Computed properties of Sn2HfRuO6 (C2/m)

Sn2HfRuO6 was derived from Sr2HfRuO6 (C2/m; itself made from SrRuO3 by substitution) by replacing Sr by Sn.

The geometry is from PBEsol (VASP, 520 eV cutoff) under symmetry constraints. Values from the machine-learned potential MACE-MPA-0 follow a separate relaxation.

Computing times, on virtual CPUs of a shared server
Method | k-points | One run
PBEsol (VASP) | 7×7×7 | 2.4 min on 8 CPUs
TPSS (VASP) | 7×7×7 | 3.7 min on 8 CPUs
MACE-MPA-0 | n/a | under 1 s on 1 CPU
One run is the wall time to compute the 10-atom cell from scratch, at fixed geometry with those k-points, plus any analysis of its bands, orbitals and charges, which differs between methods.

The density of states is a broadened average over interpolated bands, and can be 20% or more from the value at the Fermi level itself. PBEsol often misses the gap of magnetic compounds like this one. Bulk Sn2HfRuO6 was computed with parallel spins. At its relaxed geometry under PBEsol, one antiparallel start ends about 20 meV per magnetic atom higher, and no other order was tried.

The crystal is monoclinic (C2/m). Its primitive cell in fractional coordinates:
a, b, c = 5.65, 5.65, 5.75 Å; α, β, γ = 121.43°, 121.43°, 59.41°
O 0.2938 0.8053 0.7959
O 0.2439 0.2439 0.6782
O 0.1947 0.7062 0.2041
O 0.8053 0.2938 0.7959
O 0.7561 0.7561 0.3218
O 0.7062 0.1947 0.2041
Sn 0.2521 0.2521 0.2192
Sn 0.7479 0.7479 0.7808
Ru 0 0 0.5
Hf 0.5 0.5 0

Property | PBEsol | MACE-MPA-0
Formation energy (eV/atom) | −1.793 | −1.857
Spin moment per atom (μB) | 0.19 | n/a
Volume per atom (Å³) | 12.64 | 13.25
Bulk modulus (GPa) | n/a | 174
Density of states at E_F (states/eV per atom) | 0.39 | n/a

It has no band gap in PBEsol, and the states at the Fermi level are mainly Ru d and O p.

At 0 K, MACE-MPA-0 finds it unstable, with imaginary vibration in a supercell of 80 atoms (down to 52i cm⁻¹).